Cubic Mn7Pd from first principles

This crystal was modelled from Fe7Ni (Im-3m) by replacing Ni by Pd, then replacing Fe by Mn.

Method
Structure relaxed by r2SCAN in our DFT code. Relaxed separately: the hybrid HSE06 (our DFT code) and PBEsol (our DFT code).

Computing times, on virtual CPUs of a shared AMD EPYC server
Method | k-points | One run
r2SCAN (our DFT code) | 9×9×9 | 69 s on 1 CPU
PBEsol (our DFT code) | 9×9×9 | 43 s on 1 CPU
v2-sregTM (VASP) | 9×9×9 | not given
r2SCAN+SOC (VASP) | 9×9×9 | not given
LAK (VASP) | 9×9×9 | not given
HSEsol (our DFT code) | 7×7×7 | 51 s on 16 CPUs
HSE06 (our DFT code) | 7×7×7 | 49 s on 16 CPUs
PBEsol+DMFT (w2dynamics) | 12×12×12 | not given
One run is the wall time to compute the 8-atom cell from scratch, at fixed geometry with those k-points, plus any analysis of its bands, orbitals and charges, which differs between methods. DMFT's k-points and times are for primitive cells, which can have fewer atoms, and one run covers its bands and all the iterations of its loop.

A machine-learned potential finds that this structure, once disturbed, distorts and gains at least 84 meV per atom. r2SCAN tends to overstate a metal's moments. The formation energy's elemental references include antiferromagnetic fcc Mn. HSE06 tends to make a metal's bands too wide and its moments too large, so a GGA is often nearer to measurement. Bulk Mn7Pd was computed with parallel spins. At its relaxed geometry under PBEsol, the lower of two antiparallel starts ends within 15 meV per magnetic atom, so the true order is left open. That test may not hold for r2SCAN, which finds much larger moments.

Structure
The crystal is cubic (Im-3m). Its primitive cell in extended XYZ format, in Å:
8
Lattice="-3.1456 3.1456 3.1456 3.1456 -3.1456 3.1456 3.1456 3.1456 -3.1456" pbc="T T T"
Mn 3.146 0 0
Mn 0 3.146 0
Mn 0 0 3.146
Mn 1.573 1.573 1.573
Mn -1.573 1.573 1.573
Mn 1.573 1.573 -1.573
Mn 1.573 -1.573 1.573
Pd 0 0 0

Properties
Formation energy (eV/atom): r2SCAN gives 0.046, HSE06 gives 0.034, PBEsol gives 0.226
Spin moment per atom (μB): r2SCAN gives 3.50, HSE06 gives 3.78, PBEsol gives 1.26
Volume per atom (Å³): r2SCAN gives 15.56, HSE06 gives 17.00, PBEsol gives 11.76
Bulk modulus (GPa): HSE06 gives 71

It has no band gap in r2SCAN, and the states at the Fermi level are mainly Mn d. It has none in HSEsol or HSE06 either. Dynamical mean-field theory (PBEsol+DMFT in w2dynamics; U = 6 eV and J = 0.76 eV on Mn d; U = 5.1 eV and J = 0.7 eV on Pd d) describes the paramagnet at 600 K. Such results depend on U and J. The paramagnet is a bad metal, in which d electrons of Mn scatter too strongly to form quasiparticles, so it has no mass enhancement. It has unscreened d moments of up to 3.7 μB.

Stability
At 0 K, r2SCAN finds a vibration that is very soft or unstable. In r2SCAN it is unstable against its elements.